MgRhAgGa (F-43m)

MgRhAgGa was modelled from MgRhPdGa (F-43m) by replacing Pd by Ag.

The geometry is from r2SCAN (our DFT code, 500 eV cutoff) under symmetry constraints. Values from the hybrid HSE06 (our DFT code) follow a separate relaxation.

Computing times, on virtual CPUs of a shared AMD EPYC server
Method | k-points | One run
r2SCAN (our DFT code) | 10×10×10 | 28 s on 1 CPU
r2SCAN (GPAW) | 10×10×10 | not given
r2SCAN+SOC (our DFT code) | 10×10×10 | 41 s on 1 CPU
HSE06 (our DFT code) | 8×8×8 | 32 s on 4 CPUs
HSE12s (our DFT code) | 8×8×8 | 35 s on 4 CPUs
One run is the wall time to compute the 4-atom cell from scratch, at fixed geometry with those k-points, plus any analysis of its bands, orbitals and charges, which differs between methods.

The plasma energy is the unscreened one, from the bands' slopes on the Fermi surface, which was sampled on a fine grid of its own, and not on the k-mesh. It is not the plasmon's energy, which is shifted by transitions between bands. Among metals that have been measured, Drude fits to optical data mostly come within 10% of such values for simple and noble metals. They are up to about 40% lower for transition metals and their compounds, and lower still for strongly correlated ones. The product ρλ of resistivity and mean free path follows from the Fermi surface alone, which was sampled on a fine grid of its own, and not on the k-mesh. It assumes one mean free path λ for all electrons, and gives neither ρ nor λ by itself. The smaller it is, the less resistivity a thin film's or wire's surfaces add. As a guide to real films it is rough: among metals that have been measured, fits to resistivity against thickness match it for some, and are larger for most, at times tenfold. HSE06 tends to make a metal's bands too wide and its moments too large, so a GGA is often nearer to measurement.

The crystal is cubic (F-43m). Its primitive cell in POSCAR format:
MgRhAgGa
1.0
0 3.123 3.123
3.123 0 3.123
3.123 3.123 0
Mg Ga Rh Ag
1 1 1 1
Direct
0 0 0
0.5 0.5 0.5
0.75 0.75 0.75
0.25 0.25 0.25

Property | Method and value
Formation energy (eV/atom) | r2SCAN gives −0.356, HSE06 gives −0.439
Volume per atom (Å³) | r2SCAN gives 15.23, HSE06 gives 15.33
Drude plasma energy (mean over directions), in eV | r2SCAN gives 7.07
Resistivity times mean free path, ρλ (mean over directions), in 10⁻¹⁶ Ω m² | r2SCAN gives 8.53

It has no band gap in r2SCAN. It has none in HSE06 or HSE12s either.

At 0 K, PBEsol in our DFT code finds no imaginary vibration in a supercell of 256 atoms.